Relaxed structures: LuBiO3

The amount of Sb in LuBiO3 was varied, by putting it in place of one Bi atom in cells of 40 and 20 atoms. In each cell the atoms and the lattice relaxed.

Sb substituting for Bi in LuBiO3 (R3c), 12.5% Sb, relaxed in HSE06:
{"group": "R3", "cell": {"a": 12.053, "c": 15.314}, "sites": [["Bi", "3a", 0, 0, 0.2978], ["Bi", "9b", 0.001, 0.5023, 0.2973], ["Bi", "9b", 0.1659, 0.3339, 0.1306], ["Lu", "3a", 0, 0, 0.0034], ["Lu", "3a", 0, 0, 0.5012], ["Lu", "9b", 0.1655, 0.3334, 0.3339], ["Lu", "9b", 0.1655, 0.8315, 0.8329], ["O", "9b", 0.0173, 0.2225, 0.2242], ["O", "9b", 0.0181, 0.7891, 0.7234], ["O", "9b", 0.0199, 0.7239, 0.224], ["O", "9b", 0.02, 0.2963, 0.7243], ["O", "9b", 0.0387, 0.8902, 0.3915], ["O", "9b", 0.0425, 0.1453, 0.8886], ["O", "9b", 0.184, 0.1281, 0.0578], ["O", "9b", 0.1851, 0.0545, 0.5577], ["Sb", "3a", 0, 0, 0.8061]]}

Sb substituting for Bi in LuBiO3 (R3c), 12.5% Sb, relaxed in PBEsol:
{"group": "R3", "cell": {"a": 11.811, "c": 14.814}, "sites": [["Bi", "3a", 0, 0, 0.2876], ["Bi", "9b", 0.0031, 0.5053, 0.2867], ["Bi", "9b", 0.1662, 0.3341, 0.1197], ["Lu", "3a", 0, 0, 0.0038], ["Lu", "3a", 0, 0, 0.5031], ["Lu", "9b", 0.1648, 0.3335, 0.3354], ["Lu", "9b", 0.1663, 0.8315, 0.8339], ["O", "9b", 0.0173, 0.2075, 0.2276], ["O", "9b", 0.0186, 0.8036, 0.7258], ["O", "9b", 0.0191, 0.7085, 0.2277], ["O", "9b", 0.0197, 0.3121, 0.7277], ["O", "9b", 0.0248, 0.8755, 0.3953], ["O", "9b", 0.0283, 0.145, 0.8894], ["O", "9b", 0.1821, 0.1435, 0.0611], ["O", "9b", 0.1839, 0.0388, 0.5616], ["Sb", "3a", 0, 0, 0.7968]]}

Sb substituting for Bi in LuBiO3 (R3c), 12.5% Sb, relaxed in r2SCAN:
{"group": "R3", "cell": {"a": 11.957, "c": 14.974}, "sites": [["Bi", "3a", 0, 0, 0.2923], ["Bi", "9b", 0.0019, 0.5039, 0.2916], ["Bi", "9b", 0.1659, 0.3342, 0.1246], ["Lu", "3a", 0, 0, 0.0048], ["Lu", "3a", 0, 0, 0.5029], ["Lu", "9b", 0.1649, 0.3334, 0.3352], ["Lu", "9b", 0.1658, 0.8311, 0.8341], ["O", "9b", 0.0176, 0.215, 0.2258], ["O", "9b", 0.0185, 0.7955, 0.7243], ["O", "9b", 0.0203, 0.7162, 0.2255], ["O", "9b", 0.0204, 0.3041, 0.726], ["O", "9b", 0.0313, 0.8829, 0.3932], ["O", "9b", 0.0369, 0.1452, 0.8891], ["O", "9b", 0.1833, 0.136, 0.0595], ["O", "9b", 0.1849, 0.0464, 0.5594], ["Sb", "3a", 0, 0, 0.8019]]}

Sb substituting for Bi in LuBiO3 (R3c), 25% Sb, relaxed in HSE06:
20
Lattice="-6.0723 0 0 3.0362 -5.2588 0 0 3.5059 10.3734" pbc="T T T"
Lu 0 0 0.002
O -3.282 -3.321 0.886
O -1.555 -1.181 0.886
O -4.272 -0.756 0.886
Sb 0 -3.506 2.203
Lu -3.036 -1.753 2.535
O -1.467 -2.97 3.459
O 1.198 -2.504 3.459
O -2.767 0.215 3.459
Bi 0 0 4.677
Lu -3.036 1.753 5.216
O -0.321 -1.564 6.068
O -4.557 0.504 6.068
O -1.194 1.06 6.068
Bi -3.036 -1.753 7.264
Lu 0 0 7.792
O 1.516 -1.257 8.651
O -1.846 -0.684 8.651
O 0.33 1.941 8.651
Bi -3.036 1.753 9.853

Sb substituting for Bi in LuBiO3 (R3c), 25% Sb, relaxed in PBEsol:
20
Lattice="-5.9243 0 0 2.9621 -5.1306 0 0 3.4204 9.8682" pbc="T T T"
Lu 0 0 0.045
O -3.498 -3.242 0.911
O -1.368 -1.409 0.911
O -4.021 -0.48 0.911
Sb 0 -3.42 1.922
Lu -2.962 -1.71 2.46
O -1.556 -3.153 3.323
O 1.01 -2.207 3.323
O -2.416 0.229 3.323
Bi 0 0 4.259
Lu -2.962 1.71 4.996
O -0.571 -1.515 5.806
O -4.326 0.263 5.806
O -1.027 1.252 5.806
Bi -2.962 -1.71 6.739
Lu 0 0 7.446
O 1.355 -1.454 8.274
O -1.937 -0.446 8.274
O -5.342 1.9 8.274
Bi -2.962 1.71 9.221

Sb substituting for Bi in LuBiO3 (R3c), 25% Sb, relaxed in r2SCAN:
20
Lattice="-6.0228 0 0 3.0114 -5.2159 0 0 3.4772 10.1083" pbc="T T T"
Lu 0 0 0.024
O -3.372 -3.294 0.889
O -1.484 -1.273 0.889
O -4.178 -0.649 0.889
Sb 0 -3.477 2.084
Lu -3.011 -1.739 2.497
O -1.508 -3.059 3.386
O 1.116 -2.381 3.386
O -2.62 0.224 3.386
Bi 0 0 4.475
Lu -3.011 1.739 5.114
O -0.436 -1.544 5.925
O -4.468 0.394 5.925
O -1.119 1.15 5.925
Bi -3.011 -1.739 6.997
Lu 0 0 7.617
O 1.449 -1.353 8.441
O -1.896 -0.578 8.441
O 0.447 1.931 8.441
Bi -3.011 1.739 9.532
